Relaxed structures: Ti4InGa

Films of Ti4InGa were cut with (100) or (110) faces. Each has the bulk's composition, and bare surfaces. Indices refer to the conventional cell of the ordered crystal (C2/m). The in-plane lattice was held at the bulk's, and all atoms relaxed.

Ti4InGa (C2/m), relaxed in r2SCAN+SOC:
{"group": "C2/m", "cell": {"a": 9.945, "b": 3.056, "c": 7.311, "beta": 111.46}, "sites": [["Ga", "2c", 0, 0, 0.5], ["In", "2a", 0, 0, 0], ["Ti", "4i", 0.1647, 0.5, 0.3433], ["Ti", "4i", 0.1684, 0.5, 0.8226]]}

The (100) surface of Ti4InGa (C2/m), 13.5 Å film, relaxed in r2SCAN:
18
Lattice="7.3142 0 0 0 3.0561 0 0 0 25.0713" pbc="T T F"
Ti 4.074 0 6.504
Ti 6.817 0 6.496
In 1.797 1.528 7.477
Ga 5.445 1.528 8.248
Ti 0.044 0 9.404
Ti 3.553 0 9.438
Ti 1.717 1.528 11.006
Ti 5.55 1.528 11.001
In 3.632 0 12.536
Ga 7.289 0 12.536
Ti 1.714 1.528 14.07
Ti 5.547 1.528 14.065
Ti 3.711 0 15.633
Ti 7.219 0 15.667
Ga 1.819 1.528 16.823
In 5.467 1.528 17.594
Ti 0.446 0 18.575
Ti 3.19 0 18.567

The (100) surface of Ti4InGa (C2/m), 13.5 Å film, relaxed in PBEsol:
18
Lattice="7.4111 0 0 0 3.0082 0 0 0 25.0713" pbc="T T F"
Ti 4.134 0 6.643
Ti 6.885 0 6.624
In 1.81 1.504 7.565
Ga 5.515 1.504 8.357
Ti 0.039 0 9.473
Ti 3.592 0 9.496
Ti 1.738 1.504 11.036
Ti 5.627 1.504 11.057
In 3.68 0 12.536
Ga 7.386 0 12.536
Ti 1.733 1.504 14.014
Ti 5.622 1.504 14.036
Ti 3.768 0 15.576
Ti 7.321 0 15.598
Ga 1.845 1.504 16.714
In 5.55 1.504 17.506
Ti 0.475 0 18.447
Ti 3.226 0 18.428

The (100) surface of Ti4InGa (C2/m), 13.5 Å film, relaxed in r2SCAN+SOC:
18
Lattice="7.3129 0 0 0 3.0559 0 0 0 25.0713" pbc="T T F"
Ti 4.072 0 6.505
Ti 6.817 0 6.497
In 1.796 1.528 7.478
Ga 5.444 1.528 8.248
Ti 0.044 0 9.404
Ti 3.551 0 9.438
Ti 1.717 1.528 11.007
Ti 5.548 1.528 11.001
In 3.631 0 12.536
Ga 7.288 0 12.536
Ti 1.714 1.528 14.07
Ti 5.545 1.528 14.065
Ti 3.711 0 15.633
Ti 7.218 0 15.667
Ga 1.819 1.528 16.823
In 5.466 1.528 17.593
Ti 0.446 0 18.574
Ti 3.19 0 18.567

The (110) surface of Ti4InGa (C2/m), 11.4 Å film, relaxed in r2SCAN:
24
Lattice="5.2019 -0.0625 0 -2.5608 6.8832 0 0 0 23.4714" pbc="T T F"
Ti 1.455 1.751 6.639
Ti 2.593 4.559 6.604
In 4.198 0.311 7.149
Ga 0.166 3.903 7.358
Ti -0.914 6.177 8.295
Ti 3.188 2.756 8.407
Ti 0.699 1.804 9.311
Ti 1.915 5.026 9.299
In 3.384 0.624 10.279
Ga -0.511 4.135 10.307
Ti 2.262 3.121 11.249
Ti -1.701 6.453 11.213
Ti 1.041 5.391 12.222
Ti -0.198 2.121 12.258
In 2.48 1.005 13.192
Ga -1.388 4.439 13.164
Ti 1.388 3.485 14.173
Ti 2.604 6.708 14.16
Ti 0.115 5.755 15.065
Ti 4.217 2.335 15.176
Ga 3.137 4.609 16.114
In 1.666 1.317 16.322
Ti 1.848 6.76 16.832
Ti 0.71 3.952 16.867

The (110) surface of Ti4InGa (C2/m), 11.4 Å film, relaxed in PBEsol:
24
Lattice="5.1026 0 0 -2.4288 6.912 0 0 0 23.4714" pbc="T T F"
Ti 1.439 1.729 6.712
Ti 2.625 4.658 6.689
In 4.097 0.373 7.204
Ga 0.25 3.903 7.494
Ti -0.825 6.208 8.351
Ti 3.115 2.835 8.454
Ti 1.951 5.119 9.348
Ti 0.7 1.798 9.357
In 3.32 0.675 10.296
Ga -0.445 4.157 10.32
Ti 2.255 3.178 11.244
Ti -1.59 6.484 11.219
Ti 1.088 5.448 12.227
Ti -0.169 2.141 12.252
In 2.452 1.038 13.176
Ga -1.314 4.468 13.151
Ti 1.392 3.507 14.124
Ti 2.643 6.828 14.115
Ti 0.229 5.791 15.017
Ti 4.168 2.417 15.121
Ga 3.093 4.723 15.977
In 1.675 1.341 16.268
Ti 0.718 3.968 16.783
Ti 1.904 6.897 16.76

The (110) surface of Ti4InGa (C2/m), 11.4 Å film, relaxed in r2SCAN+SOC:
24
Lattice="5.2013 -0.0627 0 -2.5608 6.8823 0 0 0 23.4714" pbc="T T F"
Ti 1.456 1.75 6.64
Ti 2.593 4.559 6.605
In 4.199 0.311 7.151
Ga 0.166 3.902 7.357
Ti -0.913 6.176 8.296
Ti 3.189 2.755 8.407
Ti 0.699 1.804 9.311
Ti 1.915 5.025 9.299
In 3.384 0.623 10.279
Ga -0.511 4.135 10.308
Ti 2.262 3.12 11.249
Ti -1.7 6.452 11.213
Ti 1.04 5.391 12.222
Ti -0.199 2.121 12.258
In 2.479 1.005 13.192
Ga -1.388 4.438 13.164
Ti 1.388 3.485 14.173
Ti 2.603 6.707 14.16
Ti 0.113 5.755 15.064
Ti 4.215 2.334 15.176
Ga 3.136 4.608 16.115
In 1.664 1.317 16.32
Ti 1.847 6.76 16.831
Ti 0.709 3.951 16.867
